Relaxed structures: Sc2TiCo3

In Sc2TiCo3, a fraction x of the Sc atoms was replaced by Lu. Every composition used one cell of 12 atoms with 4 of these sites, and the atoms and the lattice relaxed.

Sc2TiCo3 (P2/m), spin-polarized, relaxed in PBEsol:
{"group": "P2/m", "cell": {"a": 4.306, "b": 3.006, "c": 6.809, "beta": 108.41}, "sites": [["Co", "1e", 0.5, 0.5, 0], ["Co", "2n", 0.1539, 0.5, 0.3078], ["Sc", "2m", 0.3334, 0, 0.6668], ["Ti", "1a", 0, 0, 0]]}

Sc2TiCo3 (P2/m), spin-polarized, relaxed in r2SCAN (doubtful):
{"group": "P2/m", "cell": {"a": 4.377, "b": 3.075, "c": 6.909, "beta": 108.4}, "sites": [["Co", "1e", 0.5, 0.5, 0], ["Co", "2n", 0.1562, 0.5, 0.3124], ["Sc", "2m", 0.3335, 0, 0.6671], ["Ti", "1a", 0, 0, 0]]}

LuSc3Ti2Co6 (Cm), spin-polarized, relaxed in r2SCAN (doubtful):
{"group": "Cm", "cell": {"a": 8.825, "b": 6.196, "c": 6.962, "beta": 108.42}, "sites": [["Co", "4b", 0.077, 0.2521, 0.3079], ["Co", "4b", 0.2509, 0.2539, 0.0036], ["Co", "4b", 0.4223, 0.2501, 0.6893], ["Lu", "2a", 0.1664, 0, 0.6652], ["Sc", "2a", 0.1668, 0.5, 0.6678], ["Sc", "2a", 0.3315, 0.5, 0.3322], ["Sc", "2a", 0.3342, 0, 0.3305], ["Ti", "2a", 0.0017, 0.5, 0.0011], ["Ti", "2a", 0.499, 0.5, 0.0017]]}

LuScTiCo3 (C2/m), spin-polarized, relaxed in r2SCAN (doubtful):
{"group": "C2/m", "cell": {"a": 8.89, "b": 6.241, "c": 7.016, "beta": 108.38}, "sites": [["Co", "4e", 0.25, 0.25, 0], ["Co", "8j", 0.0761, 0.2516, 0.306], ["Lu", "4i", 0.1681, 0, 0.6652], ["Sc", "4i", 0.1658, 0.5, 0.6706], ["Ti", "2a", 0, 0, 0], ["Ti", "2b", 0, 0.5, 0]]}

Lu3ScTi2Co6 (Cm), spin-polarized, relaxed in r2SCAN (doubtful):
{"group": "Cm", "cell": {"a": 8.95, "b": 6.291, "c": 7.063, "beta": 108.44}, "sites": [["Co", "4b", 0.0756, 0.2501, 0.3023], ["Co", "4b", 0.2508, 0.2455, 0.0034], ["Co", "4b", 0.4239, 0.2491, 0.6956], ["Lu", "2a", 0.1652, 0.5, 0.668], ["Lu", "2a", 0.1682, 0, 0.6658], ["Lu", "2a", 0.333, 0.5, 0.3324], ["Sc", "2a", 0.3323, 0, 0.3283], ["Ti", "2a", 0.0017, 0, 0.001], ["Ti", "2a", 0.499, 0, 0.0017]]}

Lu2TiCo3 (P2/m), spin-polarized, relaxed in PBEsol:
{"group": "P2/m", "cell": {"a": 4.431, "b": 3.082, "c": 7.028, "beta": 108.32}, "sites": [["Co", "1e", 0.5, 0.5, 0], ["Co", "2n", 0.1448, 0.5, 0.2892], ["Lu", "2m", 0.3336, 0, 0.6674], ["Ti", "1a", 0, 0, 0]]}

Lu2TiCo3 (started in P2/m), spin-polarized, relaxed in r2SCAN (doubtful):
{"group": "Cmmm", "cell": {"a": 4.502, "b": 13.501, "c": 3.169}, "sites": [["Co", "2c", 0, 0.5, 0.5], ["Co", "4j", 0, 0.1502, 0.5], ["Lu", "4i", 0, 0.3342, 0], ["Ti", "2a", 0, 0, 0]]}
